Relaxed structures: Cr2Tl

In Cr2Tl, every Tl atom was replaced by Al, Au or Bi. Each began in the structure of Cr2Tl, and the atoms and the lattice relaxed within its symmetry.

Cr2Au (I4/mmm), relaxed in PBEsol (doubtful):
{"group": "I4/mmm", "cell": {"a": 2.974, "c": 9.032}, "sites": [["Au", "2a", 0, 0, 0], ["Cr", "4e", 0, 0, 0.3064]]}

Cr2Au (I4/mmm), held on the lattice of Cr2Tl, relaxed in PBEsol:
{"group": "I4/mmm", "cell": {"a": 3.032, "c": 9.549}, "sites": [["Au", "2a", 0, 0, 0], ["Cr", "4e", 0, 0, 0.3034]]}
